Tetragonal KSr3Zn2 from first principles

This crystal was modelled from BaSr3Zn2 (P4mm) by replacing Ba by K.

How was it computed?
r2SCAN: meta-GGA DFT (our DFT code), gave the structure
PBEsol: plane-wave DFT (our DFT code), relaxed for itself

Computing times, on virtual CPUs of a shared AMD EPYC server
Method | k-points | One run
r2SCAN (our DFT code) | 9×9×3 | 45 s on 1 CPU
PBEsol (our DFT code) | 9×9×3 | 28 s on 1 CPU
SCAN (GPAW) | 9×9×3 | not given
HSE06 (our DFT code) | 7×7×3 | 74 s on 4 CPUs
HISS (our DFT code) | 7×7×3 | 72 s on 4 CPUs
One run is the wall time to compute the 6-atom cell from scratch, at fixed geometry with those k-points, plus any analysis of its bands, orbitals and charges, which differs between methods.

The plasma energy is the unscreened one, from the bands' slopes on the Fermi surface, which was sampled on a fine grid of its own, and not on the k-mesh. It is not the plasmon's energy, which is shifted by transitions between bands. Among metals that have been measured, Drude fits to optical data mostly come within 10% of such values for simple and noble metals. They are up to about 40% lower for transition metals and their compounds, and lower still for strongly correlated ones. The mean over directions is a root mean square. The resistivity is only the part that phonons cause in a perfect, ordered crystal, by the Boltzmann equation with harmonic phonons and no thermal expansion. In tests, half of 74 compounds measured 1.1 to 2 times r2SCAN's value, or 1.2 to 2.1 times PBEsol's, in part from their defects. A quarter measured more, carbides often several times as much, and a few about a third less than was computed. The mean over directions is the inverse of the mean conductivity, and is near a polycrystal's value.

Where are the atoms?
The crystal is tetragonal (P4mm). Its primitive cell in POSCAR format:
KSr3Zn2
1.0
3.9899 0 0
0 3.9899 0
0 0 14.9286
Zn Sr K
2 3 1
Direct
0 0 0.6233
0.5 0.5 0.1619
0 0 0.2717
0.5 0.5 0.4975
0.5 0.5 0.745
0 0 0.0056

What is known of its stability?
At 0 K, r2SCAN finds no imaginary vibration in a supercell of 108 atoms.

What does the calculation predict?
Property | Method and value
Formation energy (eV/atom) | r2SCAN gives −0.033, PBEsol gives −0.013
Volume per atom (Å³) | r2SCAN gives 39.61, PBEsol gives 37.44
Resistivity from phonons at 300 K (mean over directions), in μΩ cm | r2SCAN gives 47.5, PBEsol gives 48.1
Drude plasma energy (mean over directions), in eV | r2SCAN gives 3.24, PBEsol gives 3.07

It has no band gap in r2SCAN. It has none in HSE06 or HISS either.